Relaxed structures: Sn7Ge2Si5

In Sn7Ge2Si5, one Sn atom in 14 (site 6 of 7) was replaced by Al or Bi. All runs used one cell of 28 atoms, in which the atoms and the lattice relaxed.

Al substituting for Sn (site 6 of 7) in Sn7Ge2Si5 (Imm2), 1 in 14, relaxed in r2SCAN:
28
Lattice="4.2387 -4.165 0 -4.2381 -4.1644 0 2.1191 2.0822 -21.4726" pbc="T T T"
Si 0 -2.082 -20.145
Si 4.239 -2.083 -20.142
Sn 2.12 -6.244 -18.65
Sn 2.119 -2.086 -18.65
Sn 2.12 -4.165 -16.826
Sn 2.119 0 -16.836
Si -0.004 -4.165 -15.33
Si 0.005 0 -15.33
Si 0 -2.082 -14.065
Si 4.239 -2.083 -14.065
Ge 2.12 -6.232 -12.765
Ge 2.119 -2.098 -12.765
Sn 2.119 0 -11.197
Sn 2.12 -4.165 -11.142
Sn -0.03 -4.164 -9.384
Sn 0.03 -0.001 -9.384
Sn 0 -6.247 -7.556
Sn 0 -2.082 -7.555
Sn 2.119 -6.095 -5.787
Sn 2.12 -2.235 -5.787
Sn -2.119 -4.165 -4.054
Al 2.12 -4.165 -3.92
Si 0.045 -4.165 -2.588
Si 4.194 -4.165 -2.588
Si 0 -6.247 -1.314
Si 0 -2.082 -1.316
Ge 2.12 -6.245 0
Ge 2.119 -2.085 0

Al substituting for Sn (site 6 of 7) in Sn7Ge2Si5 (Imm2), 1 in 14, relaxed in PBEsol (doubtful: it relaxed to a cell whose proportions differ from the given one's by over 8%):
28
Lattice="4.2264 -4.1492 0 -4.2262 -4.149 0 2.1131 2.0745 -21.4007" pbc="T T T"
Si 0 -2.075 -20.085
Si 4.226 -2.075 -20.077
Sn 2.115 -6.219 -18.593
Sn 2.111 -2.079 -18.593
Sn 2.113 -4.149 -16.766
Sn 2.113 0 -16.78
Si -0.006 -4.15 -15.279
Si 0.006 0.001 -15.279
Si 0 -2.075 -14.024
Si 4.226 -2.075 -14.022
Ge 2.114 -6.201 -12.734
Ge 2.113 -2.097 -12.734
Sn 2.113 0 -11.175
Sn 2.113 -4.149 -11.1
Sn -0.039 -4.15 -9.353
Sn 0.039 0 -9.353
Sn 0 -6.224 -7.524
Sn 0 -2.075 -7.526
Sn 2.114 -6.054 -5.757
Sn 2.113 -2.244 -5.757
Sn -2.113 -4.149 -4.048
Al 2.113 -4.149 -3.879
Si 0.034 -4.15 -2.572
Si 4.192 -4.149 -2.572
Si 0 -6.224 -1.307
Si 0 -2.075 -1.309
Ge 2.115 -6.219 -0.006
Ge 2.112 -2.079 -0.006

Bi substituting for Sn (site 6 of 7) in Sn7Ge2Si5 (Imm2), 1 in 14, relaxed in r2SCAN:
28
Lattice="4.2869 -4.2601 0 -4.2859 -4.2591 0 2.1429 2.1296 -21.2798" pbc="T T T"
Ge 0.001 -4.257 -21.217
Ge -0.001 -0.003 -21.217
Si 0 -2.13 -19.938
Si 4.287 -2.13 -19.934
Sn -2.142 -2.132 -18.457
Sn 2.143 -2.128 -18.457
Sn 2.144 -4.26 -16.68
Sn 2.143 0 -16.672
Si 0.004 -4.26 -15.188
Si 4.283 -4.259 -15.188
Si 0 -2.13 -13.961
Si 4.287 -2.13 -13.959
Ge -2.142 -2.14 -12.683
Ge 2.143 -2.12 -12.683
Sn 2.144 -4.26 -11.145
Sn 2.143 0 -11.103
Sn 0.021 -4.26 -9.361
Sn 4.267 -4.26 -9.361
Sn 0.001 -6.389 -7.59
Sn 0 -2.13 -7.59
Sn -2.143 -2.235 -5.839
Sn 2.143 -2.024 -5.839
Bi 2.144 -4.26 -3.996
Sn -2.143 -4.259 -3.934
Si -0.06 -4.259 -2.386
Si 0.06 0 -2.386
Si 0.001 -6.389 -1.217
Si 0 -2.13 -1.216

Bi substituting for Sn (site 6 of 7) in Sn7Ge2Si5 (Imm2), 1 in 14, relaxed in PBEsol (doubtful: it relaxed to a cell whose proportions differ from the given one's by over 8%):
28
Lattice="4.2784 -4.2523 0 -4.2767 -4.2506 0 2.1384 2.1253 -21.1345" pbc="T T T"
Ge 0.002 -4.244 -21.075
Ge -0.001 -0.008 -21.075
Si 0 -2.126 -19.805
Si 4.278 -2.127 -19.811
Sn -2.141 -2.129 -18.337
Sn 2.141 -2.123 -18.337
Sn 2.14 -4.252 -16.568
Sn 2.139 0 -16.555
Si 0.006 -4.252 -15.083
Si 4.273 -4.252 -15.083
Si 0 -2.126 -13.875
Si 4.278 -2.127 -13.874
Ge -2.138 -2.14 -12.615
Ge 2.139 -2.111 -12.615
Sn 2.14 -4.252 -11.089
Sn 2.139 0 -11.033
Sn 0.026 -4.252 -9.302
Sn 4.253 -4.251 -9.302
Sn 0.001 -6.377 -7.534
Sn 0 -2.126 -7.536
Sn -2.137 -2.246 -5.788
Sn 2.138 -2.005 -5.788
Bi 2.14 -4.252 -3.966
Sn -2.138 -4.251 -3.873
Si -0.046 -4.251 -2.351
Si 0.047 0 -2.351
Si 0.001 -6.377 -1.201
Si 0 -2.126 -1.199
